Relaxed structures: BiMn2SbO6

In BiMn2SbO6, one Mn atom in 6 (site 1 of 2) was replaced by Cr, Cd or Pt. All runs used one cell of 30 atoms, in which the atoms and the lattice relaxed.

Cr substituting for Mn (site 1 of 2) in BiMn2SbO6 (R3), 1 in 6, spin-polarized, relaxed in PBE (VASP):
30
Lattice="-5.5926 0 0 2.7963 -4.8433 0 0 0 14.0365" pbc="T T T"
Bi -0.001 -0.002 0.018
Mn -0.001 -3.231 0.783
O 1.308 -4.402 1.7
O -1.67 -3.778 1.7
O 0.359 -1.512 1.7
Sb -2.797 -1.616 2.464
Cr -0.001 -0.002 3.002
O -3.151 -3.122 3.954
O -1.316 -1.17 3.954
O -3.924 -0.557 3.954
Bi -0.001 -3.231 4.651
Mn -2.797 -1.616 5.421
O 0.301 -4.77 6.364
O -1.485 -2.723 6.364
O 1.181 -2.2 6.364
Sb -0.001 -0.002 7.163
Mn -0.001 -3.231 7.648
O -1.334 -4.365 8.639
O 1.648 -3.819 8.639
O -0.317 -1.509 8.639
Bi -2.797 -1.616 9.349
Mn -0.001 -0.002 10.099
O -2.503 -3.154 11.037
O -4.275 -1.102 11.037
O -1.613 -0.593 11.037
Sb -0.001 -3.231 11.869
Mn -2.797 -1.616 12.337
O -0.303 -4.747 13.327
O 1.463 -2.735 13.327
O -1.163 -2.211 13.327

Cd substituting for Mn (site 1 of 2) in BiMn2SbO6 (R3), 1 in 6, spin-polarized, relaxed in PBE (VASP):
30
Lattice="-5.6537 0 0 2.8268 -4.8962 0 0 0 14.2493" pbc="T T T"
Mn 0 -3.264 0.594
O 1.21 -4.379 1.497
O -1.57 -3.755 1.497
O 0.36 -1.659 1.497
Sb -2.827 -1.632 2.643
Cd 0 0 3.174
O -3.372 -3 4.146
O -1.37 -1.42 4.146
O -3.739 -0.476 4.146
Bi 0 -3.264 4.862
Mn -2.827 -1.632 5.606
O 0.33 -4.857 6.569
O -1.545 -2.753 6.569
O 1.215 -2.182 6.569
Sb 0 0 7.343
Mn 0 -3.264 7.852
O -1.363 -4.435 8.819
O 1.696 -3.859 8.819
O -0.333 -1.499 8.819
Bi -2.827 -1.632 9.502
Mn 0 0 10.246
O -2.548 -3.21 11.159
O -4.333 -1.084 11.159
O -1.6 -0.602 11.159
Sb 0 -3.264 11.968
Mn -2.827 -1.632 12.511
O -0.334 -4.743 13.443
O 1.448 -2.814 13.443
O -1.114 -2.235 13.443
Bi 0 0 14.241

Pt substituting for Mn (site 1 of 2) in BiMn2SbO6 (R3), 1 in 6, spin-polarized, relaxed in PBE (VASP):
30
Lattice="-5.637 0 0 2.8185 -4.8818 0 0 0 14.2268" pbc="T T T"
Mn 0 -3.255 0.764
O 1.309 -4.474 1.664
O -1.711 -3.779 1.664
O 0.401 -1.511 1.664
Sb -2.819 -1.627 2.56
Pt 0 0 2.976
O -3.224 -3.124 4.026
O -1.319 -1.229 4.026
O -3.913 -0.528 4.026
Bi 0 -3.255 4.806
Mn -2.819 -1.627 5.612
O 0.319 -4.775 6.509
O -1.476 -2.77 6.509
O 1.157 -2.219 6.509
Sb 0 0 7.332
Mn 0 -3.255 7.778
O -1.326 -4.403 8.766
O 1.657 -3.829 8.766
O -0.331 -1.532 8.766
Bi -2.819 -1.627 9.5
Mn 0 0 10.278
O -2.503 -3.153 11.196
O -4.298 -1.138 11.196
O -1.655 -0.591 11.196
Sb 0 -3.255 12.021
Mn -2.819 -1.627 12.468
O -0.352 -4.788 13.453
O 1.504 -2.792 13.453
O -1.152 -2.183 13.453
Bi 0 0 14.143
